Relaxed structures: PbLa2SnO6

In PbLa2SnO6, every Pb atom was replaced by Ca or Ba. Each began in the structure of PbLa2SnO6, and the atoms and the lattice relaxed within its symmetry.

PbLa2SnO6 (R3), relaxed in PBEsol+D3(BJ) (SIESTA):
{"group": "R3", "cell": {"a": 6.037, "c": 14.956}, "sites": [["La", "3a", 0, 0, 0.2276], ["La", "3a", 0, 0, 0.7314], ["O", "9b", 0.0492, 0.3387, 0.1118], ["O", "9b", 0.0698, 0.6696, 0.2708], ["Pb", "3a", 0, 0, 0.995], ["Sn", "3a", 0, 0, 0.5091]]}

CaLa2SnO6 (R3), relaxed in PBEsol+D3(BJ) (SIESTA):
{"group": "R3", "cell": {"a": 5.893, "c": 14.092}, "sites": [["Ca", "3a", 0, 0, 0.9947], ["La", "3a", 0, 0, 0.2577], ["La", "3a", 0, 0, 0.7527], ["O", "9b", 0.0027, 0.3993, 0.2315], ["O", "9b", 0.0768, 0.7074, 0.0659], ["Sn", "3a", 0, 0, 0.4917]]}

BaLa2SnO6 (R3), relaxed in PBEsol+D3(BJ) (SIESTA):
{"group": "R3", "cell": {"a": 6.086, "c": 15.377}, "sites": [["Ba", "3a", 0, 0, 0.9871], ["La", "3a", 0, 0, 0.2204], ["La", "3a", 0, 0, 0.7277], ["O", "9b", 0.0423, 0.3431, 0.1154], ["O", "9b", 0.0872, 0.6947, 0.2726], ["Sn", "3a", 0, 0, 0.5115]]}

CaLa2SnO6 (R3), held on the lattice of PbLa2SnO6, relaxed in r2SCAN (our DFT code):
{"group": "R3", "cell": {"a": 6.019, "c": 15.525}, "sites": [["Ca", "3a", 0, 0, 0.9965], ["La", "3a", 0, 0, 0.2713], ["La", "3a", 0, 0, 0.7724], ["O", "9b", 0.005, 0.3939, 0.2222], ["O", "9b", 0.0757, 0.6957, 0.0648], ["Sn", "3a", 0, 0, 0.4879]]}

CaLa2SnO6 (R3), held on the lattice of PbLa2SnO6, relaxed in PBEsol (our DFT code):
{"group": "R3", "cell": {"a": 5.993, "c": 15.46}, "sites": [["Ca", "3a", 0, 0, 0.0028], ["La", "3a", 0, 0, 0.2262], ["La", "3a", 0, 0, 0.7273], ["O", "9b", 0.0262, 0.7397, 0.6029], ["O", "9b", 0.0565, 0.3352, 0.1114], ["Sn", "3a", 0, 0, 0.5119]]}

CaLa2SnO6 (R3), held on the lattice of PbLa2SnO6, relaxed in PBEsol+D3(BJ) (SIESTA):
{"group": "R3", "cell": {"a": 6.037, "c": 14.956}, "sites": [["Ca", "3a", 0, 0, 0.9966], ["La", "3a", 0, 0, 0.2686], ["La", "3a", 0, 0, 0.7671], ["O", "9b", 0.0601, 0.3352, 0.5584], ["O", "9b", 0.0739, 0.6957, 0.0637], ["Sn", "3a", 0, 0, 0.4905]]}
